Crystal record: InGa2AlN2Sb2 (Pm)

InGa2AlN2Sb2 was built from Ga3AlN2P2 (Amm2; itself made from GaP by substitution) by replacing 33.3% of the Ga by In in an ordered pattern, then replacing P by Sb.

We optimised the atoms and lattice with plane-wave r2SCAN in our DFT code, keeping the symmetry. We then ran RPA@r2SCAN (VASP) on the result. For comparison we relaxed it with the hybrid HSE06 (our DFT code) and the machine-learned potential PET-MAD-S 1.6.

Computing times, on virtual CPUs of a shared AMD EPYC server
Method | k-points | One run
r2SCAN (our DFT code) | 11×7×7 | 3.2 min on 1 CPU
MGGAC (VASP) | 11×7×7 | not given
r2SCAN+SOC (our DFT code) | 11×7×7 | 1.9 min on 4 CPUs
HSE06 (our DFT code) | 10×7×7 | 2.1 min on 12 CPUs
HISS (our DFT code) | 10×7×7 | 2.2 min on 8 CPUs
RPA@r2SCAN (VASP) | n/a | not given
PET-MAD-S 1.6 | n/a | under 1 s on 1 CPU
One run is the wall time to compute the 8-atom cell from scratch, at fixed geometry with those k-points, plus any analysis of its bands, orbitals and charges, which differs between methods. The RPA's time for a cell covers about twenty starts of its program, on the primitive cell and several k-meshes, which count as one run.

The cell's proportions changed by 31% as it relaxed. The RPA's numerical error is about 5 meV per atom in a crystal with a clear gap and 15 in one without, or at times three times that, so it doesn't resolve smaller differences. HSE06 tends to make a metal's bands too wide and its moments too large, so a GGA is often nearer to measurement. The density of states is a broadened average over interpolated bands, and can be 20% or more from the value at the Fermi level itself.

The crystal is monoclinic (Pm). Its primitive cell in fractional coordinates:
a, b, c = 3.173, 7.324, 7.326 Å; α, β, γ = 71.05°, 90°, 90°
N 0 0.7068 0.56
N 0 0.0751 0.151
Al 0.5 0.5883 0.5465
Sb 0.5 0.1721 0.6461
Sb 0.5 0.6044 0.1683
In 0 0.3924 0.9496
Ga 0 0.9766 0.4314
Ga 0.5 0.9844 0.0472

Property | r2SCAN | HSE06 | RPA@r2SCAN | PET-MAD-S 1.6
Formation energy (eV/atom) | −0.117 | −0.045 | −0.093 | −0.151
Volume per atom (Å³) | 20.13 | 20.31 | n/a | 19.80
Bulk modulus (GPa) | n/a | n/a | n/a | 68
Density of states at E_F (states/eV per atom) | 0.27 | 0.22 | n/a | n/a
Highest phonon at Γ (cm⁻¹) | 804 | n/a | n/a | 790

It has no band gap in r2SCAN. It has none in HSE06 or HISS either.

At 0 K, r2SCAN finds no imaginary vibration at the zone centre.